Relaxed structures: Ge5Si2C3

In Ge5Si2C3, every Ge atom was replaced by Sn or Pb. Each began in the structure of Ge5Si2C3, and the atoms and the lattice relaxed within its symmetry.

Sn5Si2C3 (Cm), held on the lattice of Ge5Si2C3, relaxed in PBEsol (VASP):
{"group": "Cm", "cell": {"a": 21.182, "b": 2.809, "c": 4.767, "beta": 101.41}, "sites": [["C", "2a", 0.4162, 0.5, 0.5858], ["C", "2a", 0.4222, 0, 0.4371], ["C", "2a", 0.4735, 0, 0.2888], ["Si", "2a", 0.1004, 0, 0.0684], ["Si", "2a", 0.1992, 0, 0.9595], ["Sn", "2a", 0.0684, 0.5, 0.5603], ["Sn", "2a", 0.1957, 0.5, 0.4694], ["Sn", "2a", 0.3178, 0, 0.1929], ["Sn", "2a", 0.3249, 0.5, 0.7122], ["Sn", "2a", 0.4816, 0.5, 0.9755]]}
